Relaxed structures: Y3CuO

Films of Y3CuO with (100) faces were cut to different thicknesses. Each has the bulk's composition, and bare surfaces. Indices refer to the conventional cell of the ordered crystal (Cmcm). The in-plane lattice was held at the bulk's, and all atoms relaxed.

Y3CuO (Cmcm), relaxed in PBEsol:
{"group": "Cmcm", "cell": {"a": 3.562, "b": 11.893, "c": 9.267}, "sites": [["Cu", "4c", 0, 0.249, 0.25], ["O", "4a", 0, 0, 0], ["Y", "4c", 0, 0.0648, 0.75], ["Y", "8f", 0, 0.3707, 0.5621]]}

The (100) surface of Y3CuO (Cmcm), 3.6 Å film, relaxed in r2SCAN:
20
Lattice="9.3929 0 0 0 12.0598 0 0 0 14.7794" pbc="T T F"
Y 0 1.942 6.129
Y 4.696 1.942 6.129
Y 0 10.118 6.129
Y 4.696 10.118 6.129
Y 2.348 6.03 6.937
Y 7.045 6.03 6.937
O 0 0 7.137
O 4.696 0 7.137
Cu 2.348 3.015 7.39
Cu 7.045 3.015 7.39
Cu 2.348 9.045 7.39
Cu 7.045 9.045 7.39
O 0 6.03 7.643
O 4.696 6.03 7.643
Y 2.348 0 7.842
Y 7.045 0 7.842
Y 0 4.088 8.65
Y 4.696 4.088 8.65
Y 0 7.972 8.65
Y 4.696 7.972 8.65

The (100) surface of Y3CuO (Cmcm), 3.6 Å film, relaxed in PBEsol:
20
Lattice="9.267 0 0 0 11.8931 0 0 0 14.7794" pbc="T T F"
Y 0 1.904 6.143
Y 4.634 1.904 6.143
Y 0 9.989 6.143
Y 4.633 9.989 6.143
Y 2.317 5.947 6.899
Y 6.95 5.946 6.899
O 0 0 7.197
O 4.634 0 7.197
Cu 2.317 2.973 7.39
Cu 6.95 2.973 7.39
Cu 2.317 8.92 7.39
Cu 6.95 8.92 7.39
O 0 5.947 7.582
O 4.634 5.947 7.582
Y 2.317 0 7.881
Y 6.95 0 7.881
Y 0 4.042 8.637
Y 4.633 4.042 8.637
Y 0 7.851 8.637
Y 4.634 7.851 8.637

The (100) surface of Y3CuO (Cmcm), 5.3 Å film, relaxed in r2SCAN:
30
Lattice="9.3929 0 0 0 12.0598 0 0 0 16.5589" pbc="T T F"
Y 2.348 5.547 6.432
Y 7.045 6.513 6.432
Y 0.474 1.684 6.588
Y 4.222 1.684 6.588
Y 5.171 10.376 6.588
Y 8.918 10.376 6.588
Cu 7.045 2.899 6.67
O 0 6.03 6.75
O 4.696 6.03 6.75
Cu 2.348 9.161 6.67
O 0 0 8.279
O 4.696 0 8.279
Y 7.045 0.646 8.279
Cu 2.348 3.067 8.279
Y 5.221 4.443 8.279
Y 8.869 4.443 8.279
Y 0.524 7.617 8.279
Y 4.172 7.617 8.279
Cu 7.045 8.993 8.279
Y 2.348 11.414 8.279
O 0 6.03 9.809
O 4.696 6.03 9.809
Cu 7.045 2.899 9.889
Cu 2.348 9.161 9.889
Y 0.474 1.684 9.971
Y 4.222 1.684 9.971
Y 5.171 10.376 9.971
Y 8.918 10.376 9.971
Y 2.348 5.547 10.126
Y 7.045 6.513 10.126

The (100) surface of Y3CuO (Cmcm), 5.3 Å film, relaxed in PBEsol:
30
Lattice="9.267 0 0 0 11.8931 0 0 0 16.5589" pbc="T T F"
Y 2.317 5.439 6.45
Y 6.95 6.454 6.45
Y 0.451 1.642 6.602
Y 4.183 1.642 6.602
Y 5.084 10.251 6.602
Y 8.816 10.251 6.602
Cu 6.95 2.875 6.679
O 0 5.947 6.74
O 4.634 5.947 6.74
Cu 2.317 9.018 6.679
O 0 0 8.279
O 4.634 0 8.279
Y 6.95 0.618 8.279
Cu 2.317 2.997 8.279
Y 5.151 4.375 8.279
Y 8.749 4.375 8.279
Y 0.518 7.518 8.279
Y 4.116 7.518 8.279
Cu 6.95 8.896 8.279
Y 2.317 11.275 8.279
O 0 5.947 9.819
O 4.634 5.947 9.819
Cu 6.95 2.875 9.88
Cu 2.317 9.018 9.88
Y 0.451 1.642 9.957
Y 4.183 1.642 9.957
Y 5.084 10.251 9.957
Y 8.816 10.251 9.957
Y 2.317 5.439 10.109
Y 6.95 6.454 10.109

The (100) surface of Y3CuO (Cmcm), 7.1 Å film, relaxed in r2SCAN:
40
Lattice="9.3929 0 0 0 12.0598 0 0 0 18.3383" pbc="T T F"
Y 0.5 1.671 6.485
Y 4.196 1.671 6.485
Y 2.348 5.542 6.507
Y 7.045 6.518 6.507
Y 5.196 10.389 6.485
Y 8.893 10.389 6.485
Cu 7.045 2.986 6.611
Cu 2.348 9.074 6.611
O 0 6.03 6.911
O 4.696 6.03 6.911
Cu 2.348 3.074 7.965
Cu 7.045 8.986 7.965
O 0 0 8.063
O 4.696 0 8.063
Y 7.045 0.761 8.194
Y 2.348 11.299 8.194
Y 5.271 4.423 8.39
Y 8.818 4.423 8.39
Y 0.574 7.637 8.39
Y 4.122 7.637 8.39
Y 0.574 1.607 9.948
Y 4.122 1.607 9.948
Y 5.271 10.453 9.948
Y 8.818 10.453 9.948
Y 2.348 5.269 10.144
Y 7.045 6.791 10.144
O 0 6.03 10.275
O 4.696 6.03 10.275
Cu 7.045 2.956 10.373
Cu 2.348 9.104 10.373
O 0 0 11.428
O 4.696 0 11.428
Cu 2.348 3.044 11.727
Cu 7.045 9.016 11.727
Y 7.045 0.488 11.832
Y 2.348 11.572 11.832
Y 5.196 4.359 11.854
Y 8.893 4.359 11.854
Y 0.5 7.7 11.854
Y 4.196 7.7 11.854

The (100) surface of Y3CuO (Cmcm), 7.1 Å film, relaxed in PBEsol:
40
Lattice="9.267 0 0 0 11.8931 0 0 0 18.3383" pbc="T T F"
Y 0.479 1.637 6.521
Y 4.154 1.637 6.521
Y 2.317 5.463 6.515
Y 6.95 6.43 6.515
Y 5.113 10.256 6.521
Y 8.788 10.256 6.521
Cu 6.95 2.977 6.633
Cu 2.317 8.916 6.633
O 0 5.947 6.854
O 4.634 5.947 6.854
Cu 2.317 3.015 8.018
Cu 6.95 8.878 8.018
O 0 0 8.114
O 4.634 0 8.114
Y 6.95 0.745 8.219
Y 2.317 11.148 8.219
Y 5.181 4.374 8.386
Y 8.719 4.374 8.386
Y 0.548 7.519 8.386
Y 4.086 7.519 8.386
Y 0.548 1.572 9.952
Y 4.086 1.572 9.952
Y 5.181 10.321 9.952
Y 8.719 10.321 9.952
Y 2.317 5.201 10.12
Y 6.95 6.692 10.12
O 0 5.947 10.224
O 4.634 5.947 10.224
Cu 6.95 2.931 10.32
Cu 2.317 8.962 10.32
O 0 0 11.485
O 4.634 0 11.485
Cu 2.317 2.97 11.705
Cu 6.95 8.923 11.705
Y 6.95 0.484 11.823
Y 5.113 4.309 11.817
Y 8.788 4.309 11.817
Y 0.479 7.584 11.817
Y 4.154 7.584 11.817
Y 2.317 11.409 11.823
